Relaxed structures: Si2C3

In Si2C3, a fraction x of the Si atoms was replaced by Ge. Every composition used one cell of 10 atoms with 4 of these sites, and the atoms and the lattice relaxed.

Si2C3 (Cm), relaxed in r2SCAN (VASP):
{"group": "Cm", "cell": {"a": 10.115, "b": 2.991, "c": 7.337, "beta": 119.58}, "sites": [["C", "2a", 0.0044, 0, 0.7408], ["C", "2a", 0.1049, 0.5, 0.3815], ["C", "2a", 0.1191, 0.5, 0.1722], ["C", "2a", 0.1712, 0, 0.7813], ["C", "2a", 0.288, 0.5, 0.2071], ["C", "2a", 0.4141, 0, 0.6175], ["Si", "2a", 0.0175, 0, 0.0085], ["Si", "2a", 0.2034, 0, 0.5469], ["Si", "2a", 0.2737, 0.5, 0.942], ["Si", "2a", 0.4038, 0, 0.3523]]}

Si2C3 (Cm), relaxed in PBEsol (GPAW):
{"group": "Cm", "cell": {"a": 10.111, "b": 2.982, "c": 7.339, "beta": 119.47}, "sites": [["C", "2a", 0.0036, 0, 0.7389], ["C", "2a", 0.1052, 0.5, 0.3794], ["C", "2a", 0.1201, 0.5, 0.1741], ["C", "2a", 0.1692, 0, 0.78], ["C", "2a", 0.2865, 0.5, 0.2075], ["C", "2a", 0.4158, 0, 0.6197], ["Si", "2a", 0.0174, 0, 0.008], ["Si", "2a", 0.2042, 0, 0.5475], ["Si", "2a", 0.2732, 0.5, 0.9423], ["Si", "2a", 0.4046, 0, 0.3525]]}

Si3GeC6 (Cm), relaxed in r2SCAN (VASP):
{"group": "Cm", "cell": {"a": 10.151, "b": 3.014, "c": 7.407, "beta": 119.34}, "sites": [["C", "2a", 0.0031, 0, 0.7331], ["C", "2a", 0.1079, 0.5, 0.3857], ["C", "2a", 0.1242, 0.5, 0.1821], ["C", "2a", 0.1707, 0, 0.7805], ["C", "2a", 0.2889, 0.5, 0.2081], ["C", "2a", 0.4138, 0, 0.6123], ["Ge", "2a", 0.0132, 0, 0.0079], ["Si", "2a", 0.205, 0, 0.5483], ["Si", "2a", 0.2685, 0.5, 0.9414], ["Si", "2a", 0.4049, 0, 0.3507]]}

Si3GeC6 (Cm), relaxed in PBEsol (GPAW):
{"group": "Cm", "cell": {"a": 10.15, "b": 3.005, "c": 7.409, "beta": 119.24}, "sites": [["C", "2a", 0.0022, 0, 0.7309], ["C", "2a", 0.1083, 0.5, 0.384], ["C", "2a", 0.1254, 0.5, 0.1842], ["C", "2a", 0.1686, 0, 0.7792], ["C", "2a", 0.2876, 0.5, 0.2085], ["C", "2a", 0.4155, 0, 0.6143], ["Ge", "2a", 0.0132, 0, 0.0074], ["Si", "2a", 0.2059, 0, 0.5491], ["Si", "2a", 0.2676, 0.5, 0.9416], ["Si", "2a", 0.4057, 0, 0.3508]]}

SiGeC3 (Cm), relaxed in PBEsol (GPAW):
{"group": "Cm", "cell": {"a": 10.245, "b": 3.029, "c": 7.483, "beta": 119.19}, "sites": [["C", "2a", 0.0768, 0.5, 0.3852], ["C", "2a", 0.2141, 0, 0.7895], ["C", "2a", 0.3294, 0.5, 0.2099], ["C", "2a", 0.3772, 0, 0.8203], ["C", "2a", 0.3996, 0, 0.6288], ["C", "2a", 0.4948, 0.5, 0.2669], ["Ge", "2a", 0.293, 0.5, 0.4506], ["Ge", "2a", 0.4882, 0.5, 0.9949], ["Si", "2a", 0.0959, 0.5, 0.6514], ["Si", "2a", 0.2311, 0, 0.0525]]}

SiGe3C6 (Cm), relaxed in PBEsol (GPAW):
{"group": "Cm", "cell": {"a": 10.348, "b": 3.057, "c": 7.547, "beta": 119.08}, "sites": [["C", "2a", 0.0069, 0, 0.7386], ["C", "2a", 0.1087, 0.5, 0.3741], ["C", "2a", 0.1219, 0.5, 0.1784], ["C", "2a", 0.1692, 0, 0.7875], ["C", "2a", 0.2783, 0.5, 0.1985], ["C", "2a", 0.424, 0, 0.6245], ["Ge", "2a", 0.0108, 0, 0.0072], ["Ge", "2a", 0.209, 0, 0.5509], ["Ge", "2a", 0.4047, 0, 0.3482], ["Si", "2a", 0.2665, 0.5, 0.9421]]}

Ge2C3 (Cm), relaxed in r2SCAN (VASP):
{"group": "Cm", "cell": {"a": 10.395, "b": 3.101, "c": 7.615, "beta": 119.05}, "sites": [["C", "2a", 0.0069, 0, 0.7404], ["C", "2a", 0.107, 0.5, 0.3742], ["C", "2a", 0.1215, 0.5, 0.1782], ["C", "2a", 0.1657, 0, 0.7782], ["C", "2a", 0.2813, 0.5, 0.2069], ["C", "2a", 0.4206, 0, 0.6234], ["Ge", "2a", 0.0167, 0, 0.0091], ["Ge", "2a", 0.2053, 0, 0.5461], ["Ge", "2a", 0.2712, 0.5, 0.9416], ["Ge", "2a", 0.4038, 0, 0.3519]]}

Ge2C3 (Cm), relaxed in PBEsol (GPAW):
{"group": "Cm", "cell": {"a": 10.388, "b": 3.091, "c": 7.618, "beta": 118.95}, "sites": [["C", "2a", 0.006, 0, 0.7383], ["C", "2a", 0.1072, 0.5, 0.3725], ["C", "2a", 0.1224, 0.5, 0.1799], ["C", "2a", 0.164, 0, 0.777], ["C", "2a", 0.2802, 0.5, 0.2073], ["C", "2a", 0.4222, 0, 0.6256], ["Ge", "2a", 0.0168, 0, 0.0087], ["Ge", "2a", 0.2061, 0, 0.5467], ["Ge", "2a", 0.2706, 0.5, 0.9418], ["Ge", "2a", 0.4046, 0, 0.3523]]}
